Relaxed structures: InCl

In a sheet of InCl, a fraction x of the Cl atoms was replaced by Br. Every composition used one cell of 8 atoms with 4 of these sites, and the atoms and the in-plane lattice relaxed.

A sheet of InCl, relaxed in PBEsol (Quantum ESPRESSO):
8
Lattice="-4.262 4.262 0 -4.262 -4.262 0 0 0 16.0717" pbc="T T F"
In -6.393 1.065 6.309
In -2.131 1.065 6.309
Cl -4.262 -1.065 6.963
Cl -4.262 3.196 6.963
Cl -6.393 1.065 9.109
Cl -2.131 1.065 9.109
In -4.262 -1.065 9.763
In -4.262 3.196 9.763

A sheet of In4BrCl3, relaxed in PBEsol (Quantum ESPRESSO):
8
Lattice="-4.326 4.326 0 -4.326 -4.326 0 0 0 16.4884" pbc="T T F"
In -6.489 1.082 6.522
In -2.163 1.082 6.522
Br -4.326 -1.082 7.146
Cl -4.326 3.245 7.112
Cl -6.489 1.082 9.346
Cl -2.163 1.082 9.346
In -4.326 3.245 9.899
In -4.326 -1.082 10.062

A sheet of In2BrCl, relaxed in PBEsol (Quantum ESPRESSO):
8
Lattice="-4.3847 4.3847 0 -4.3847 -4.3847 0 0 0 16.531" pbc="T T F"
In -6.577 1.096 6.551
In -2.192 1.096 6.551
Br -4.385 -1.096 7.102
Br -4.385 3.289 7.102
Cl -6.577 1.096 9.394
Cl -2.192 1.096 9.394
In -4.385 -1.096 10.014
In -4.385 3.289 10.014

A sheet of In4Br3Cl, relaxed in PBEsol (Quantum ESPRESSO):
8
Lattice="-4.4355 4.4355 0 -4.4355 -4.4355 0 0 0 16.5737" pbc="T T F"
In -6.653 1.109 6.48
In -2.218 1.109 6.638
Br -4.436 -1.109 7.097
Br -4.436 3.327 7.097
Br -6.653 1.109 9.454
Cl -2.218 1.109 9.46
In -4.436 -1.109 10.034
In -4.436 3.327 10.034

A sheet of InBr, relaxed in PBEsol (Quantum ESPRESSO):
8
Lattice="-4.4794 4.4794 0 -4.4794 -4.4794 0 0 0 16.6163" pbc="T T F"
In -6.719 1.12 6.562
In -2.24 1.12 6.562
Br -4.479 -1.12 7.094
Br -4.479 3.36 7.094
Br -6.719 1.12 9.522
Br -2.24 1.12 9.522
In -4.479 -1.12 10.054
In -4.479 3.36 10.054
